Crystal record: HfNb5N6 (P-6m2)

HfNb5N6 was built from HfZr5N6 (P3m1; itself made from ZrN by substitution) by replacing Zr by Nb.

How was it computed?
GPAW relaxed the cell in PBEsol, with GPAW's PBE PAW data sets, plane waves to 850 eV, Gaussian smearing of 0.1 eV. A copy was also relaxed with the machine-learned potential PET-MAD-S 1.6.

Computing times, on virtual CPUs of a shared server
Method | k-points | One run
PBEsol (GPAW) | 13×13×2 | 2.9 min on 8 CPUs
rSCAN (VASP) | 13×13×2 | not given
PET-MAD-S 1.6 | n/a | under 1 s on 1 CPU
One run is the wall time to compute the 12-atom cell from scratch, at fixed geometry with those k-points, plus any analysis of its bands, orbitals and charges, which differs between methods.

The density of states is a broadened average over interpolated bands, and can be 20% or more from the value at the Fermi level itself.

Where are the atoms?
data_HfNb5N6
_symmetry_space_group_name_H-M 'P-6m2'
_symmetry_Int_Tables_number 187
_cell_length_a 2.976
_cell_length_b 2.976
_cell_length_c 16.491
_cell_angle_alpha 90
_cell_angle_beta 90
_cell_angle_gamma 120
loop_
_atom_site_label
_atom_site_fract_x
_atom_site_fract_y
_atom_site_fract_z
N1 0 0 0.4169
N2 0 0 0.251
N3 0 0 0.087
Nb1 0.6667 0.3333 0.1674
Nb2 0.3333 0.6667 0.3339
Nb3 0.6667 0.3333 0.5
Hf1 0.3333 0.6667 0

What does the calculation predict?
Property | PBEsol | PET-MAD-S 1.6
Formation energy (eV/atom) | −1.424 | −1.437
Volume per atom (Å³) | 10.54 | 10.83
Bulk modulus (GPa) | n/a | 248
Density of states within 0.4 eV of E_F (states/eV per atom) | 0.24 | n/a

It has no band gap in PBEsol, and the states at the Fermi level are mainly Nb d.

What is known of its stability?
At 0 K, PET-MAD-S 1.6 finds no imaginary vibration in a supercell of 48 atoms.